Relaxed structures: In2Al2AsP2Sb

Superlattices of In2Al2AsP2Sb and Ga2Al2AsP2Sb were built with (001) interfaces. Each has n planes of In and then n of Ga, and n was varied. Indices refer to the conventional cell of the ordered crystal (Pm). Each stands free: its atoms and lattice relaxed, so the two kinds of layer share one in-plane lattice. The two pure crystals are given unstrained, in the same structure.

InGaAl2AsP2Sb (Pm), 2 + 2 superlattice, relaxed in PBEsol (VASP):
{"group": "Pm", "cell": {"a": 7.08, "b": 4.09, "c": 13.589, "beta": 100.0}, "sites": [["Al", "1b", 0.2733, 0.5, 0.7633], ["Al", "1b", 0.5019, 0.5, 0.4993], ["Al", "1b", 0.7635, 0.5, 0.2564], ["Al", "1b", 0.9914, 0.5, 0.9905], ["As", "1b", 0.045, 0.5, 0.1777], ["As", "1b", 0.5653, 0.5, 0.6885], ["Ga", "1a", 0.4966, 0, 0.9879], ["Ga", "1a", 0.738, 0, 0.7577], ["In", "1a", 0.2417, 0, 0.2546], ["In", "1a", 0.9977, 0, 0.4935], ["P", "1a", 0.3308, 0, 0.4448], ["P", "1a", 0.8074, 0, 0.935], ["P", "1b", 0.3131, 0.5, 0.9396], ["P", "1b", 0.7968, 0.5, 0.4323], ["Sb", "1a", 0.0652, 0, 0.6982], ["Sb", "1a", 0.5725, 0, 0.1807]]}

InGaAl2AsP2Sb (Pm), 3 + 3 superlattice, relaxed in PBEsol (VASP):
{"group": "Pm", "cell": {"a": 7.071, "b": 4.093, "c": 20.087, "beta": 90.02}, "sites": [["Al", "1b", 0.0191, 0.5, 0.5112], ["Al", "1b", 0.3322, 0.5, 0.3292], ["Al", "1b", 0.3494, 0.5, 0.8399], ["Al", "1b", 0.6687, 0.5, 0.6679], ["Al", "1b", 0.6765, 0.5, 0.1695], ["Al", "1b", 0.9946, 0.5, 0.9919], ["As", "1b", 0.3209, 0.5, 0.4538], ["As", "1b", 0.6688, 0.5, 0.7928], ["As", "1b", 0.9833, 0.5, 0.1162], ["Ga", "1a", 0.1677, 0, 0.6652], ["Ga", "1a", 0.5015, 0, 0.9895], ["Ga", "1a", 0.821, 0, 0.837], ["In", "1a", 0.1552, 0, 0.1665], ["In", "1a", 0.4836, 0, 0.5082], ["In", "1a", 0.8336, 0, 0.3279], ["P", "1a", 0.181, 0, 0.2928], ["P", "1a", 0.5002, 0, 0.6349], ["P", "1a", 0.8309, 0, 0.9549], ["P", "1b", 0.0045, 0.5, 0.6294], ["P", "1b", 0.3325, 0.5, 0.9575], ["P", "1b", 0.6522, 0.5, 0.287], ["Sb", "1a", 0.1657, 0, 0.7941], ["Sb", "1a", 0.512, 0, 0.1182], ["Sb", "1a", 0.8448, 0, 0.4644]]}
